Relaxed structures: Fe2Se3O12

In Fe2Se3O12, every Se atom was replaced by Cr or Te. Each began in the structure of Fe2Se3O12, and the atoms and the lattice relaxed within its symmetry.

Fe2Se3O12 (P21/c), spin-polarized, not the ground state, relaxed in r2SCAN (our DFT code):
{"group": "P2_1/c", "cell": {"a": 8.579, "b": 8.933, "c": 14.612, "beta": 124.69}, "sites": [["Fe", "4e", 0.1309, 0.5325, 0.3825], ["Fe", "4e", 0.3677, 0.5317, 0.1157], ["O", "4e", 0.0365, 0.2144, 0.1905], ["O", "4e", 0.1131, 0.5796, 0.6888], ["O", "4e", 0.1166, 0.5039, 0.2443], ["O", "4e", 0.1474, 0.5948, 0.518], ["O", "4e", 0.1647, 0.1107, 0.5949], ["O", "4e", 0.1905, 0.5759, 0.9542], ["O", "4e", 0.2499, 0.1695, 0.9454], ["O", "4e", 0.2966, 0.6956, 0.1759], ["O", "4e", 0.3759, 0.6233, 0.4352], ["O", "4e", 0.4499, 0.5227, 0.7215], ["O", "4e", 0.4573, 0.1873, 0.3881], ["O", "4e", 0.4937, 0.1215, 0.5826], ["Se", "4e", 0.0319, 0.1182, 0.6433], ["Se", "4e", 0.255, 0.6238, 0.6518], ["Se", "4e", 0.4559, 0.2473, 0.9931]]}

Fe2Se3O12 (P21/c), spin-polarized, not the ground state, relaxed in PBEsol (our DFT code):
{"group": "P2_1/c", "cell": {"a": 8.598, "b": 8.937, "c": 14.67, "beta": 124.68}, "sites": [["Fe", "4e", 0.1318, 0.5323, 0.3829], ["Fe", "4e", 0.3668, 0.5312, 0.1152], ["O", "4e", 0.0367, 0.2132, 0.1904], ["O", "4e", 0.1107, 0.5798, 0.6878], ["O", "4e", 0.1155, 0.5054, 0.2447], ["O", "4e", 0.1481, 0.5934, 0.5172], ["O", "4e", 0.1652, 0.1095, 0.5947], ["O", "4e", 0.1928, 0.5756, 0.9549], ["O", "4e", 0.2488, 0.1696, 0.9446], ["O", "4e", 0.2958, 0.6939, 0.1752], ["O", "4e", 0.3743, 0.6222, 0.4339], ["O", "4e", 0.4512, 0.522, 0.7228], ["O", "4e", 0.4589, 0.1879, 0.3877], ["O", "4e", 0.4943, 0.1201, 0.583], ["Se", "4e", 0.0312, 0.1178, 0.6431], ["Se", "4e", 0.255, 0.6237, 0.6515], ["Se", "4e", 0.4565, 0.2475, 0.9929]]}

Fe2Se3O12 (P21/c), spin-polarized, not the ground state, relaxed in r2SCAN+rVV10 (our DFT code):
{"group": "P2_1/c", "cell": {"a": 8.498, "b": 8.912, "c": 14.409, "beta": 124.57}, "sites": [["Fe", "4e", 0.1298, 0.5329, 0.3819], ["Fe", "4e", 0.3687, 0.5314, 0.117], ["O", "4e", 0.0384, 0.2143, 0.1939], ["O", "4e", 0.1172, 0.5782, 0.6935], ["O", "4e", 0.1206, 0.5047, 0.244], ["O", "4e", 0.1394, 0.6005, 0.5159], ["O", "4e", 0.1626, 0.1136, 0.5914], ["O", "4e", 0.1935, 0.5786, 0.9542], ["O", "4e", 0.2464, 0.1699, 0.9466], ["O", "4e", 0.2979, 0.6942, 0.1789], ["O", "4e", 0.3777, 0.6218, 0.437], ["O", "4e", 0.4511, 0.5234, 0.7183], ["O", "4e", 0.4523, 0.1874, 0.3849], ["O", "4e", 0.4965, 0.1213, 0.584], ["Se", "4e", 0.0319, 0.1199, 0.6429], ["Se", "4e", 0.2547, 0.6254, 0.6524], ["Se", "4e", 0.4537, 0.2471, 0.9923]]}

Fe2Se3O12 (P21/c), spin-polarized, not the ground state, relaxed in HSE06 (our DFT code):
{"group": "P2_1/c", "cell": {"a": 8.644, "b": 8.926, "c": 14.802, "beta": 124.85}, "sites": [["Fe", "4e", 0.1319, 0.532, 0.3834], ["Fe", "4e", 0.3668, 0.5324, 0.1144], ["O", "4e", 0.0328, 0.2152, 0.1857], ["O", "4e", 0.1093, 0.5803, 0.6832], ["O", "4e", 0.1112, 0.5024, 0.2444], ["O", "4e", 0.158, 0.5869, 0.5214], ["O", "4e", 0.1694, 0.1079, 0.6006], ["O", "4e", 0.1844, 0.5716, 0.9543], ["O", "4e", 0.2549, 0.1686, 0.9441], ["O", "4e", 0.2956, 0.6987, 0.1724], ["O", "4e", 0.3742, 0.6259, 0.4337], ["O", "4e", 0.4481, 0.5221, 0.725], ["O", "4e", 0.4631, 0.1861, 0.3928], ["O", "4e", 0.4897, 0.1225, 0.5807], ["Se", "4e", 0.0328, 0.1161, 0.6439], ["Se", "4e", 0.2556, 0.6214, 0.6511], ["Se", "4e", 0.4584, 0.2476, 0.9942]]}

Fe2Se3O12 (P21/c), spin-polarized, not the ground state, relaxed in HISS (our DFT code):
{"group": "P2_1/c", "cell": {"a": 8.618, "b": 8.889, "c": 14.757, "beta": 124.92}, "sites": [["Fe", "4e", 0.1313, 0.5321, 0.383], ["Fe", "4e", 0.3674, 0.5322, 0.1147], ["O", "4e", 0.0322, 0.2156, 0.1842], ["O", "4e", 0.1086, 0.5807, 0.6817], ["O", "4e", 0.1092, 0.5011, 0.244], ["O", "4e", 0.1604, 0.5851, 0.5224], ["O", "4e", 0.1706, 0.107, 0.6023], ["O", "4e", 0.1824, 0.572, 0.9547], ["O", "4e", 0.2573, 0.1674, 0.9434], ["O", "4e", 0.2952, 0.6997, 0.1712], ["O", "4e", 0.3736, 0.6276, 0.4347], ["O", "4e", 0.4469, 0.5232, 0.7257], ["O", "4e", 0.4641, 0.185, 0.3938], ["O", "4e", 0.4873, 0.1234, 0.5794], ["Se", "4e", 0.0329, 0.116, 0.6439], ["Se", "4e", 0.2554, 0.6214, 0.6509], ["Se", "4e", 0.4588, 0.2477, 0.994]]}

Fe2Se3O12 (P21/c), spin-polarized, not the ground state, relaxed in LDA+U (SIESTA):
{"group": "P2_1/c", "cell": {"a": 8.386, "b": 8.921, "c": 14.013, "beta": 124.01}, "sites": [["Fe", "4e", 0.1303, 0.5311, 0.383], ["Fe", "4e", 0.3667, 0.5314, 0.1182], ["O", "4e", 0.0462, 0.2063, 0.2012], ["O", "4e", 0.1174, 0.5786, 0.7032], ["O", "4e", 0.1211, 0.6147, 0.5092], ["O", "4e", 0.1302, 0.5062, 0.2445], ["O", "4e", 0.1573, 0.1158, 0.5795], ["O", "4e", 0.2087, 0.588, 0.9552], ["O", "4e", 0.2355, 0.1725, 0.9468], ["O", "4e", 0.3014, 0.6869, 0.1893], ["O", "4e", 0.3787, 0.6135, 0.4339], ["O", "4e", 0.45, 0.1915, 0.3757], ["O", "4e", 0.4538, 0.5183, 0.7131], ["O", "4e", 0.4934, 0.6157, 0.9105], ["Se", "4e", 0.0298, 0.1259, 0.6408], ["Se", "4e", 0.2551, 0.6289, 0.6554], ["Se", "4e", 0.453, 0.2467, 0.9916]]}

Fe2Cr3O12 (P21/c), spin-polarized, not the ground state, relaxed in r2SCAN (our DFT code):
{"group": "P2_1/c", "cell": {"a": 8.791, "b": 9.002, "c": 14.987, "beta": 125.17}, "sites": [["Cr", "4e", 0.0374, 0.1171, 0.6432], ["Cr", "4e", 0.2509, 0.6209, 0.6478], ["Cr", "4e", 0.4591, 0.2495, 0.9902], ["Fe", "4e", 0.1286, 0.5348, 0.3791], ["Fe", "4e", 0.3708, 0.5313, 0.1183], ["O", "4e", 0.0293, 0.2148, 0.1823], ["O", "4e", 0.0971, 0.502, 0.241], ["O", "4e", 0.0987, 0.5802, 0.6737], ["O", "4e", 0.1654, 0.578, 0.5214], ["O", "4e", 0.171, 0.5762, 0.9637], ["O", "4e", 0.1903, 0.1088, 0.6134], ["O", "4e", 0.267, 0.1542, 0.9375], ["O", "4e", 0.2919, 0.6995, 0.1664], ["O", "4e", 0.3607, 0.6401, 0.4346], ["O", "4e", 0.4429, 0.5252, 0.7303], ["O", "4e", 0.4661, 0.1794, 0.3918], ["O", "4e", 0.4667, 0.1185, 0.568]]}

Fe2Cr3O12 (P21/c), spin-polarized, not the ground state, relaxed in PBEsol (our DFT code):
{"group": "P2_1/c", "cell": {"a": 8.878, "b": 9.004, "c": 15.126, "beta": 125.36}, "sites": [["Cr", "4e", 0.0402, 0.1175, 0.6438], ["Cr", "4e", 0.2485, 0.62, 0.6467], ["Cr", "4e", 0.4645, 0.2498, 0.493], ["Fe", "4e", 0.1299, 0.5364, 0.3791], ["Fe", "4e", 0.3708, 0.5333, 0.1192], ["O", "4e", 0.0322, 0.2118, 0.1796], ["O", "4e", 0.0829, 0.5851, 0.6617], ["O", "4e", 0.0829, 0.0005, 0.7395], ["O", "4e", 0.1612, 0.5788, 0.9681], ["O", "4e", 0.1774, 0.5783, 0.523], ["O", "4e", 0.2049, 0.1034, 0.6248], ["O", "4e", 0.2827, 0.1422, 0.939], ["O", "4e", 0.2981, 0.7015, 0.1689], ["O", "4e", 0.3466, 0.6534, 0.4239], ["O", "4e", 0.4317, 0.5186, 0.7342], ["O", "4e", 0.4492, 0.1164, 0.5617], ["O", "4e", 0.4753, 0.1795, 0.3967]]}

Fe2Cr3O12 (P21/c), spin-polarized, not the ground state, relaxed in r2SCAN+rVV10 (our DFT code):
{"group": "P2_1/c", "cell": {"a": 8.646, "b": 8.955, "c": 14.706, "beta": 125.02}, "sites": [["Cr", "4e", 0.0365, 0.1186, 0.6426], ["Cr", "4e", 0.2518, 0.6239, 0.6489], ["Cr", "4e", 0.455, 0.2492, 0.9876], ["Fe", "4e", 0.1267, 0.534, 0.3781], ["Fe", "4e", 0.3718, 0.5291, 0.1186], ["O", "4e", 0.0306, 0.2152, 0.187], ["O", "4e", 0.1094, 0.5041, 0.242], ["O", "4e", 0.1096, 0.5773, 0.6838], ["O", "4e", 0.1533, 0.582, 0.5186], ["O", "4e", 0.1793, 0.5771, 0.9616], ["O", "4e", 0.1814, 0.115, 0.6042], ["O", "4e", 0.2562, 0.1603, 0.9375], ["O", "4e", 0.2879, 0.6949, 0.1667], ["O", "4e", 0.3681, 0.6324, 0.4417], ["O", "4e", 0.4515, 0.531, 0.7268], ["O", "4e", 0.457, 0.1791, 0.3854], ["O", "4e", 0.4785, 0.119, 0.572]]}

Fe2Cr3O12 (P21/c), spin-polarized, not the ground state, relaxed in HSE06 (our DFT code):
{"group": "P2_1/c", "cell": {"a": 8.963, "b": 9.048, "c": 15.327, "beta": 125.66}, "sites": [["Cr", "4e", 0.042, 0.1157, 0.6453], ["Cr", "4e", 0.2491, 0.6162, 0.646], ["Cr", "4e", 0.4693, 0.25, 0.4986], ["Fe", "4e", 0.131, 0.5368, 0.3804], ["Fe", "4e", 0.3702, 0.5364, 0.1193], ["O", "4e", 0.0329, 0.2132, 0.1741], ["O", "4e", 0.0643, 0.0061, 0.7364], ["O", "4e", 0.0722, 0.5907, 0.6484], ["O", "4e", 0.1453, 0.576, 0.9695], ["O", "4e", 0.196, 0.5762, 0.5286], ["O", "4e", 0.2168, 0.0949, 0.6401], ["O", "4e", 0.3006, 0.1335, 0.9396], ["O", "4e", 0.3092, 0.7111, 0.172], ["O", "4e", 0.3395, 0.6651, 0.415], ["O", "4e", 0.4165, 0.5099, 0.735], ["O", "4e", 0.4328, 0.127, 0.5609], ["O", "4e", 0.4853, 0.1717, 0.4091]]}

Fe2Cr3O12 (P21/c), spin-polarized, not the ground state, relaxed in HISS (our DFT code):
{"group": "P2_1/c", "cell": {"a": 8.921, "b": 9.006, "c": 15.252, "beta": 125.68}, "sites": [["Cr", "4e", 0.042, 0.1157, 0.6454], ["Cr", "4e", 0.2492, 0.6162, 0.646], ["Cr", "4e", 0.4694, 0.25, 0.9987], ["Fe", "4e", 0.1312, 0.5368, 0.3806], ["Fe", "4e", 0.3698, 0.5366, 0.119], ["O", "4e", 0.0329, 0.2137, 0.1738], ["O", "4e", 0.0635, 0.0068, 0.736], ["O", "4e", 0.0723, 0.5906, 0.6478], ["O", "4e", 0.1445, 0.5762, 0.9692], ["O", "4e", 0.1971, 0.5766, 0.529], ["O", "4e", 0.2162, 0.0945, 0.6404], ["O", "4e", 0.3012, 0.134, 0.9395], ["O", "4e", 0.3095, 0.7118, 0.1722], ["O", "4e", 0.3402, 0.6651, 0.415], ["O", "4e", 0.4156, 0.5101, 0.7349], ["O", "4e", 0.4329, 0.1276, 0.5609], ["O", "4e", 0.486, 0.1716, 0.4099]]}

Fe2Te3O12 (P21/c), spin-polarized, not the ground state, relaxed in PBEsol (our DFT code):
{"group": "P2_1/c", "cell": {"a": 8.897, "b": 9.318, "c": 15.117, "beta": 124.57}, "sites": [["Fe", "4e", 0.129, 0.5299, 0.38], ["Fe", "4e", 0.3685, 0.5274, 0.1183], ["O", "4e", 0.0329, 0.2014, 0.1928], ["O", "4e", 0.1041, 0.5773, 0.6929], ["O", "4e", 0.1223, 0.5076, 0.2501], ["O", "4e", 0.1342, 0.5955, 0.5064], ["O", "4e", 0.1653, 0.1062, 0.5856], ["O", "4e", 0.2181, 0.5773, 0.9622], ["O", "4e", 0.2388, 0.1631, 0.9404], ["O", "4e", 0.2791, 0.6763, 0.1676], ["O", "4e", 0.3633, 0.6152, 0.4355], ["O", "4e", 0.4587, 0.1812, 0.3757], ["O", "4e", 0.4676, 0.5238, 0.7268], ["O", "4e", 0.4978, 0.1179, 0.592], ["Te", "4e", 0.0244, 0.1207, 0.6394], ["Te", "4e", 0.2536, 0.6277, 0.6512], ["Te", "4e", 0.458, 0.25, 0.9899]]}

Fe2Te3O12 (P21/c), spin-polarized, not the ground state, relaxed in r2SCAN+rVV10 (our DFT code):
{"group": "P2_1/c", "cell": {"a": 8.787, "b": 9.334, "c": 14.69, "beta": 124.72}, "sites": [["Fe", "4e", 0.1259, 0.5334, 0.3787], ["Fe", "4e", 0.3734, 0.5271, 0.122], ["O", "4e", 0.0313, 0.206, 0.201], ["O", "4e", 0.1115, 0.6107, 0.5012], ["O", "4e", 0.1128, 0.573, 0.7012], ["O", "4e", 0.1338, 0.5054, 0.2511], ["O", "4e", 0.1633, 0.1109, 0.5825], ["O", "4e", 0.2192, 0.5776, 0.9616], ["O", "4e", 0.2348, 0.1603, 0.9458], ["O", "4e", 0.2871, 0.6779, 0.174], ["O", "4e", 0.3689, 0.6163, 0.4485], ["O", "4e", 0.4412, 0.1714, 0.3716], ["O", "4e", 0.4628, 0.5244, 0.7165], ["O", "4e", 0.4976, 0.6258, 0.9014], ["Te", "4e", 0.0249, 0.1239, 0.6394], ["Te", "4e", 0.2503, 0.6301, 0.6516], ["Te", "4e", 0.4498, 0.2495, 0.9884]]}

Fe2Te3O12 (P21/c), spin-polarized, not the ground state, relaxed in HSE06 (our DFT code):
{"group": "P2_1/c", "cell": {"a": 8.995, "b": 9.325, "c": 15.388, "beta": 124.81}, "sites": [["Fe", "4e", 0.1295, 0.5304, 0.3815], ["Fe", "4e", 0.3672, 0.5292, 0.1156], ["O", "4e", 0.0301, 0.204, 0.1848], ["O", "4e", 0.1025, 0.5781, 0.6867], ["O", "4e", 0.1163, 0.5065, 0.25], ["O", "4e", 0.1511, 0.5825, 0.5137], ["O", "4e", 0.1693, 0.1035, 0.5926], ["O", "4e", 0.2059, 0.5717, 0.9603], ["O", "4e", 0.245, 0.1629, 0.9386], ["O", "4e", 0.2808, 0.6836, 0.164], ["O", "4e", 0.3632, 0.6202, 0.4339], ["O", "4e", 0.4643, 0.1796, 0.3833], ["O", "4e", 0.4649, 0.5244, 0.7308], ["O", "4e", 0.4919, 0.1195, 0.5875], ["Te", "4e", 0.0281, 0.1164, 0.6415], ["Te", "4e", 0.2554, 0.6237, 0.6511], ["Te", "4e", 0.4594, 0.2494, 0.9915]]}

Fe2Te3O12 (P21/c), spin-polarized, not the ground state, relaxed in HISS (our DFT code):
{"group": "P2_1/c", "cell": {"a": 8.975, "b": 9.289, "c": 15.361, "beta": 124.89}, "sites": [["Fe", "4e", 0.1289, 0.5304, 0.3811], ["Fe", "4e", 0.3675, 0.529, 0.1157], ["O", "4e", 0.0294, 0.2046, 0.1828], ["O", "4e", 0.1022, 0.5783, 0.6852], ["O", "4e", 0.1137, 0.5055, 0.2494], ["O", "4e", 0.1549, 0.5795, 0.5152], ["O", "4e", 0.1696, 0.1021, 0.5938], ["O", "4e", 0.2036, 0.572, 0.9605], ["O", "4e", 0.2476, 0.1618, 0.9375], ["O", "4e", 0.2808, 0.6851, 0.1626], ["O", "4e", 0.3621, 0.6225, 0.4344], ["O", "4e", 0.464, 0.5263, 0.7319], ["O", "4e", 0.4658, 0.1788, 0.3846], ["O", "4e", 0.489, 0.1197, 0.5854], ["Te", "4e", 0.0284, 0.1159, 0.6415], ["Te", "4e", 0.2552, 0.6235, 0.6509], ["Te", "4e", 0.4599, 0.2496, 0.9912]]}

Fe2Cr3O12 (P21/c), held on the lattice of Fe2Se3O12, spin-polarized, relaxed in r2SCAN (our DFT code):
{"group": "P2_1/c", "cell": {"a": 8.579, "b": 8.932, "c": 14.611, "beta": 124.7}, "sites": [["Cr", "4e", 0.0357, 0.1189, 0.6423], ["Cr", "4e", 0.2526, 0.6241, 0.6493], ["Cr", "4e", 0.4541, 0.2489, 0.9874], ["Fe", "4e", 0.1269, 0.5334, 0.3781], ["Fe", "4e", 0.3718, 0.5285, 0.1188], ["O", "4e", 0.0288, 0.2152, 0.1873], ["O", "4e", 0.1125, 0.5759, 0.6864], ["O", "4e", 0.1127, 0.5038, 0.2424], ["O", "4e", 0.1515, 0.5821, 0.5185], ["O", "4e", 0.1796, 0.1172, 0.6021], ["O", "4e", 0.1809, 0.5758, 0.9609], ["O", "4e", 0.2533, 0.1622, 0.9379], ["O", "4e", 0.2863, 0.694, 0.1666], ["O", "4e", 0.3708, 0.6298, 0.4434], ["O", "4e", 0.4542, 0.5325, 0.726], ["O", "4e", 0.4558, 0.1792, 0.3845], ["O", "4e", 0.4818, 0.1195, 0.5735]]}

Fe2Cr3O12 (P21/c), held on the lattice of Fe2Se3O12, spin-polarized, relaxed in PBEsol (our DFT code):
{"group": "P2_1/c", "cell": {"a": 8.598, "b": 8.937, "c": 14.669, "beta": 124.68}, "sites": [["Cr", "4e", 0.0352, 0.1185, 0.642], ["Cr", "4e", 0.2522, 0.6236, 0.6486], ["Cr", "4e", 0.4559, 0.2493, 0.9876], ["Fe", "4e", 0.1279, 0.5334, 0.3785], ["Fe", "4e", 0.3712, 0.5287, 0.1185], ["O", "4e", 0.027, 0.2137, 0.1848], ["O", "4e", 0.1066, 0.577, 0.6821], ["O", "4e", 0.108, 0.5031, 0.2427], ["O", "4e", 0.1561, 0.5783, 0.5189], ["O", "4e", 0.1801, 0.5753, 0.9624], ["O", "4e", 0.1832, 0.1145, 0.6048], ["O", "4e", 0.2566, 0.1592, 0.937], ["O", "4e", 0.2857, 0.6938, 0.1648], ["O", "4e", 0.3662, 0.6323, 0.4406], ["O", "4e", 0.453, 0.5316, 0.7291], ["O", "4e", 0.4595, 0.1793, 0.3854], ["O", "4e", 0.4762, 0.1176, 0.571]]}

Fe2Cr3O12 (P21/c), held on the lattice of Fe2Se3O12, spin-polarized, relaxed in r2SCAN+rVV10 (our DFT code):
{"group": "P2_1/c", "cell": {"a": 8.499, "b": 8.912, "c": 14.411, "beta": 124.57}, "sites": [["Cr", "4e", 0.0356, 0.1202, 0.642], ["Cr", "4e", 0.2529, 0.6259, 0.6502], ["Cr", "4e", 0.4522, 0.2487, 0.9863], ["Fe", "4e", 0.1255, 0.5332, 0.3776], ["Fe", "4e", 0.3726, 0.5275, 0.1194], ["O", "4e", 0.0304, 0.2153, 0.1906], ["O", "4e", 0.1179, 0.5745, 0.6918], ["O", "4e", 0.1183, 0.5045, 0.2426], ["O", "4e", 0.1441, 0.5861, 0.5168], ["O", "4e", 0.1764, 0.1207, 0.598], ["O", "4e", 0.1844, 0.5772, 0.9604], ["O", "4e", 0.249, 0.1638, 0.9387], ["O", "4e", 0.2859, 0.6918, 0.1683], ["O", "4e", 0.3733, 0.6272, 0.4465], ["O", "4e", 0.4507, 0.1786, 0.381], ["O", "4e", 0.4574, 0.5349, 0.7233], ["O", "4e", 0.4868, 0.1201, 0.5756]]}

Fe2Cr3O12 (P21/c), held on the lattice of Fe2Se3O12, spin-polarized, relaxed in HSE06 (our DFT code):
{"group": "P2_1/c", "cell": {"a": 8.643, "b": 8.927, "c": 14.802, "beta": 124.86}, "sites": [["Cr", "4e", 0.0369, 0.117, 0.643], ["Cr", "4e", 0.2525, 0.6209, 0.6484], ["Cr", "4e", 0.456, 0.249, 0.9897], ["Fe", "4e", 0.1287, 0.5339, 0.3789], ["Fe", "4e", 0.3716, 0.5306, 0.1186], ["O", "4e", 0.0272, 0.2168, 0.1833], ["O", "4e", 0.1038, 0.5028, 0.241], ["O", "4e", 0.1066, 0.5777, 0.6793], ["O", "4e", 0.1614, 0.5788, 0.5216], ["O", "4e", 0.1722, 0.5736, 0.9617], ["O", "4e", 0.1862, 0.1137, 0.6097], ["O", "4e", 0.2593, 0.1607, 0.938], ["O", "4e", 0.2905, 0.6996, 0.1666], ["O", "4e", 0.3695, 0.6337, 0.4396], ["O", "4e", 0.4472, 0.5271, 0.7273], ["O", "4e", 0.4618, 0.1795, 0.3909], ["O", "4e", 0.4756, 0.1208, 0.5717]]}

Fe2Cr3O12 (P21/c), held on the lattice of Fe2Se3O12, spin-polarized, relaxed in HISS (our DFT code):
{"group": "P2_1/c", "cell": {"a": 8.619, "b": 8.89, "c": 14.762, "beta": 124.91}, "sites": [["Cr", "4e", 0.0371, 0.1168, 0.6432], ["Cr", "4e", 0.2524, 0.6208, 0.6483], ["Cr", "4e", 0.4564, 0.249, 0.99], ["Fe", "4e", 0.1286, 0.5342, 0.3792], ["Fe", "4e", 0.3714, 0.5309, 0.1185], ["O", "4e", 0.0279, 0.2174, 0.1831], ["O", "4e", 0.1022, 0.5021, 0.2406], ["O", "4e", 0.1061, 0.578, 0.6783], ["O", "4e", 0.1625, 0.5793, 0.5221], ["O", "4e", 0.171, 0.5742, 0.9616], ["O", "4e", 0.1864, 0.1125, 0.6106], ["O", "4e", 0.2611, 0.1601, 0.9381], ["O", "4e", 0.2913, 0.7007, 0.1669], ["O", "4e", 0.3692, 0.6349, 0.4391], ["O", "4e", 0.4456, 0.5269, 0.7272], ["O", "4e", 0.4628, 0.1795, 0.392], ["O", "4e", 0.4743, 0.1212, 0.5711]]}
